BaBeSe2 (P3m1)

This crystal was modelled from BaBeTe2 (P3m1; itself made from BeO by substitution) by replacing Te by Se.

How was it computed?
We optimised the atoms and lattice with plane-wave PBEsol in GPAW, keeping the symmetry. We then ran the hybrid HSE03 (VASP) on the result. For comparison we relaxed it with the machine-learned potential PET-OMat-S+D3(BJ).

Computing times, on virtual CPUs of a shared server
Method | k-points | One run
PBEsol (GPAW) | 8×8×3 | 54 s on 1 CPU
r2SCAN (VASP) | 8×8×3 | not given
HSE03 (VASP) | 4×4×2 | not given
PET-OMat-S+D3(BJ) | n/a | under 1 s on 1 CPU
One run is the wall time to compute the 4-atom cell from scratch, at fixed geometry with those k-points, plus any analysis of its bands, orbitals and charges, which differs between methods.

A machine-learned potential finds that this structure, once disturbed, distorts and gains at least 428 meV per atom. The HSE03 k-mesh misses a band edge, which was reached by a step of 0.17 eV along the PBEsol bands.

What does the calculation predict?
Property | Method and value
Band gap (eV) | PBEsol gives 0.82, HSE03 gives 1.50
Formation energy (eV/atom) | PBEsol gives −0.872, PET-OMat-S+D3(BJ) gives −0.847
Volume per atom (Å³) | PBEsol gives 28.64, PET-OMat-S+D3(BJ) gives 28.40
Harmonic-mean electron mass (m_e) | PBEsol gives 0.224
Harmonic-mean hole mass (m_e) | PBEsol gives 0.71
Highest TO phonon at Γ (cm⁻¹) | PBEsol gives 498, PET-OMat-S+D3(BJ) gives 498

In PBEsol the gap is indirect; the valence edge is mainly Se p.

What is known of its stability?
At 0 K, PBEsol finds no imaginary vibration at the zone centre, though PET-OMat-S+D3(BJ) finds it unstable against strain.

Where are the atoms?
The crystal is trigonal (P3m1). Its primitive cell in fractional coordinates:
a, b, c = 4.126, 4.126, 7.77 Å; α, β, γ = 90°, 90°, 120°
Be 0.6667 0.3333 0.5112
Se 0.3333 0.6667 0.4302
Se 0.6667 0.3333 0.7934
Ba 0.3333 0.6667 0.0201

Ba has 4 Se at 2.96 to 3.19 Å; Be has 4 Se at 2.19 to 2.46 Å.